Relaxed structures: Ag2HgSnSe4

In Ag2HgSnSe4, one Ag atom in 8 was replaced by Fe, Te or Bi. All runs used one cell of 32 atoms, in which the atoms and the lattice relaxed.

Fe substituting for Ag in Ag2HgSnSe4 (Pmn21), 1 in 8, spin-polarized, relaxed in r2SCAN:
32
Lattice="-0.0291 7.4386 7.0604 0.0221 -7.4527 7.0753 8.4991 -0.0369 7.0635" pbc="T T T"
Ag 2.104 1.185 3.642
Se 2.183 -1.261 4.718
Ag 6.455 -1.335 7.085
Sn 0.063 -4.958 7.196
Fe 2.108 -1.318 7.198
Hg 4.271 2.572 7.165
Se 2.066 1.036 7.902
Se 0.119 -2.491 8.011
Se 6.452 1.198 7.995
Se 2.095 -6.255 8.081
Se 4.16 -2.289 8.081
Se -0.021 4.855 8.105
Ag 2.173 1.227 10.51
Ag 6.345 1.255 10.61
Sn 4.223 -2.49 10.696
Hg 8.461 -2.642 10.818
Sn 4.221 4.928 10.769
Se 6.303 6.239 11.522
Se 4.241 -4.902 11.552
Se 2.185 -1.206 11.583
Se 6.3 -1.234 11.564
Se 4.231 2.507 11.565
Se 0.06 2.336 11.694
Se 8.476 2.368 11.68
Ag 2.09 -1.315 14.201
Ag 6.402 -1.33 14.211
Sn 8.469 2.416 14.255
Hg 4.189 2.603 14.252
Se 6.353 1.2 15.078
Se 4.238 -2.435 15.269
Ag 6.358 1.318 17.701
Hg 8.5 -2.6 17.845

Fe substituting for Ag in Ag2HgSnSe4 (Pmn21), 1 in 8, spin-polarized, relaxed in PBEsol:
32
Lattice="-0.0248 7.331 6.9772 0.0185 -7.336 6.9824 8.4511 -0.0275 6.976" pbc="T T T"
Ag 2.092 1.179 3.603
Se 2.149 -1.214 4.698
Ag 6.373 -1.315 6.992
Sn 0.059 -4.877 7.104
Fe 2.08 -1.269 7.103
Hg 4.26 2.527 7.078
Se 2.085 0.996 7.824
Se 0.134 -2.378 7.895
Se 4.094 -2.209 7.912
Se 6.403 1.156 7.921
Se 2.098 -6.181 7.996
Ag 2.158 1.189 10.394
Sn 4.204 -2.454 10.547
Ag 6.305 1.244 10.495
Hg 0.016 -2.518 10.629
Sn 4.198 4.864 10.639
Hg 8.42 -2.58 10.679
Se 4.218 -4.881 11.4
Se 6.279 -1.193 11.444
Se 4.199 2.426 11.41
Se 6.295 6.167 11.389
Se 2.163 -1.182 11.471
Se 0.068 2.284 11.507
Se 8.426 2.317 11.5
Ag 2.088 -1.305 14.05
Ag 6.38 -1.278 14.046
Sn 8.432 2.406 14.084
Hg 4.155 2.574 14.071
Se 6.302 1.198 14.911
Se 4.235 -2.364 15.034
Se 8.413 4.831 14.973
Ag 6.334 1.315 17.493

Te substituting for Ag in Ag2HgSnSe4 (Pmn21), 1 in 8, spin-polarized, relaxed in r2SCAN:
32
Lattice="0.0716 7.4568 7.1588 -0.0259 -7.4924 7.2002 8.5183 0.0379 7.2059" pbc="T T T"
Ag 2.285 1.638 3.502
Se 2.226 -1.11 3.791
Se 0.059 2.31 4.784
Te 1.492 -1.509 6.229
Ag 6.122 -1.513 7.314
Sn 0.102 2.413 7.352
Hg 4.326 2.5 7.45
Se 2.166 -6.184 8.107
Se 2.15 1.128 8.211
Se 6.523 1.087 8.173
Se 3.92 -2.248 8.512
Hg 8.064 -2.826 10.818
Ag 2.307 1.245 10.827
Ag 6.384 1.377 10.776
Sn 4.5 4.994 10.764
Sn 4.247 -2.471 11.039
Hg 0.125 -2.64 11.265
Se 6.307 -1.127 11.806
Se 4.33 2.676 11.829
Se 6.417 6.307 11.846
Se 4.352 -4.868 11.902
Se 2.231 -1.183 11.997
Se 0.15 2.351 11.985
Ag 6.673 -1.202 14.416
Hg 4.424 2.879 14.546
Sn 8.507 -4.981 14.634
Ag 2.2 -1.352 14.696
Se 4.487 -2.455 15.403
Se 6.487 1.281 15.387
Se 8.502 4.886 15.353
Se 8.441 -2.684 15.715
Ag 6.529 1.309 18.026

Te substituting for Ag in Ag2HgSnSe4 (Pmn21), 1 in 8, spin-polarized, relaxed in PBEsol:
32
Lattice="0.0019 7.2832 7.0334 -0.0104 -7.3782 7.137 8.4485 -0.0414 7.0789" pbc="T T T"
Ag 2.22 1.594 3.496
Se 2.228 -1.096 3.728
Se 0.006 2.224 4.662
Te 1.466 -1.414 6.209
Ag 6.045 -1.618 7.219
Sn 0.022 2.345 7.242
Hg 4.307 2.34 7.248
Se 6.439 0.95 8.041
Se 2.163 -6.086 8.073
Se 2.09 1.01 8.058
Se 3.801 -2.208 8.318
Ag 2.219 1.044 10.636
Ag 6.275 1.273 10.595
Sn 4.43 4.805 10.59
Hg 8.157 -2.738 10.749
Sn 4.254 -2.498 10.848
Hg 0.129 -2.621 11.107
Se 4.212 2.465 11.614
Se 4.364 -4.921 11.702
Se 6.295 -1.143 11.674
Se 6.362 6.107 11.679
Se 0.157 2.257 11.762
Se 2.237 -1.243 11.898
Ag 6.465 -1.299 14.249
Hg 4.335 2.734 14.292
Sn 8.434 -4.984 14.411
Ag 2.095 -1.363 14.558
Se 8.346 4.742 15.12
Se 4.335 -2.52 15.16
Se 6.333 1.146 15.182
Se 8.33 -2.648 15.46
Ag 6.483 1.16 17.776

Bi substituting for Ag in Ag2HgSnSe4 (Pmn21), 1 in 8, relaxed in r2SCAN:
32
Lattice="0.0567 7.4466 7.2462 -0.0061 -7.4642 7.2631 8.4734 0.0272 7.2848" pbc="T T T"
Ag 2.149 1.477 3.638
Se 2.273 -1.234 4.147
Bi 1.498 -1.013 6.895
Ag 6.016 -1.314 7.07
Sn 0.034 -5.081 7.427
Hg 4.635 2.65 7.406
Se 3.703 -2.049 8.075
Se 2.163 -6.207 8.275
Se 6.529 1.047 8.355
Se 2.033 1.391 8.35
Sn 4.605 -2.708 10.878
Sn 4.503 4.896 10.919
Hg 8.388 -2.671 11.013
Ag 2.202 1.005 10.954
Ag 6.399 1.102 10.994
Hg 0.44 -2.609 11.397
Se 6.53 6.227 11.743
Se 4.295 2.519 11.814
Se 4.263 -5.058 12.123
Se 2.565 -1.322 12.06
Se 0.157 2.316 12.092
Se 6.5 -1.241 12.165
Se 8.45 2.375 12.175
Hg 4.151 2.901 14.467
Ag 1.998 -1.316 14.669
Sn 8.384 2.6 14.736
Ag 6.433 -1.134 14.795
Se 4.252 -2.419 15.641
Se 6.272 1.417 15.566
Se 8.278 5.008 15.556
Se 8.335 -2.748 15.839
Ag 6.434 1.371 18.21

Bi substituting for Ag in Ag2HgSnSe4 (Pmn21), 1 in 8, relaxed in PBEsol:
32
Lattice="0.0473 7.3804 7.1505 -0.0103 -7.3658 7.1344 8.3995 0.0403 7.1645" pbc="T T T"
Ag 2.147 1.41 3.628
Se 2.206 -1.235 4.009
Bi 1.449 -0.963 6.741
Ag 5.941 -1.335 7.004
Sn 0.002 -5.021 7.301
Hg 4.508 2.616 7.302
Se 3.664 -2.027 7.991
Se 2.135 -6.142 8.166
Se 6.411 1.022 8.22
Se 2.061 1.403 8.237
Sn 4.505 -2.605 10.709
Hg 8.27 -2.667 10.816
Ag 2.227 1.011 10.787
Ag 6.35 1.186 10.799
Sn 4.465 4.86 10.754
Hg 0.371 -2.524 11.196
Se 6.46 6.23 11.622
Se 4.255 2.477 11.66
Se 4.24 -4.991 11.873
Se 2.493 -1.267 11.928
Se 6.444 -1.149 11.92
Se 0.178 2.273 11.857
Se 8.402 2.358 11.929
Hg 4.117 2.874 14.294
Ag 2.007 -1.274 14.527
Ag 6.442 -1.074 14.503
Sn 8.316 2.607 14.495
Se 4.268 -2.316 15.331
Se 6.215 1.398 15.343
Se 8.194 5.029 15.295
Se 8.246 -2.655 15.585
Ag 6.402 1.412 17.933
